Relaxed structures: CdZnSnO4

Hydrostatic pressure was applied to CdZnSnO4. The atoms and the lattice relaxed at each pressure.

CdZnSnO4 (Pmc21), at 4 GPa, relaxed in PBE (VASP):
{"group": "Pmc2_1", "cell": {"a": 3.16, "b": 5.361, "c": 9.962}, "sites": [["Cd", "2b", 0.5, 0.1987, 0.8144], ["O", "2a", 0, 0.1111, 0.3075], ["O", "2a", 0, 0.4359, 0.6863], ["O", "2b", 0.5, 0.0131, 0.5573], ["O", "2b", 0.5, 0.4966, 0.4607], ["Sn", "2a", 0, 0.2551, 0.5005], ["Zn", "2b", 0.5, 0.3005, 0.1732]]}

CdZnSnO4 (Pmc21), at 8 GPa, relaxed in PBE (VASP):
{"group": "Pmc2_1", "cell": {"a": 3.134, "b": 5.37, "c": 9.737}, "sites": [["Cd", "2b", 0.5, 0.1915, 0.8173], ["O", "2a", 0, 0.123, 0.3012], ["O", "2a", 0, 0.4222, 0.6918], ["O", "2b", 0.5, 0.0084, 0.5507], ["O", "2b", 0.5, 0.499, 0.9655], ["Sn", "2a", 0, 0.2556, 0.5003], ["Zn", "2b", 0.5, 0.3057, 0.1732]]}

CdZnSnO4 (Pmc21), at 16 GPa, relaxed in PBE (VASP):
{"group": "Pmc2_1", "cell": {"a": 3.094, "b": 5.344, "c": 9.49}, "sites": [["Cd", "2b", 0.5, 0.1861, 0.8181], ["O", "2a", 0, 0.1293, 0.2967], ["O", "2a", 0, 0.4163, 0.6959], ["O", "2b", 0.5, 0.0074, 0.5485], ["O", "2b", 0.5, 0.4954, 0.9675], ["Sn", "2a", 0, 0.2568, 0.5001], ["Zn", "2b", 0.5, 0.3091, 0.1732]]}
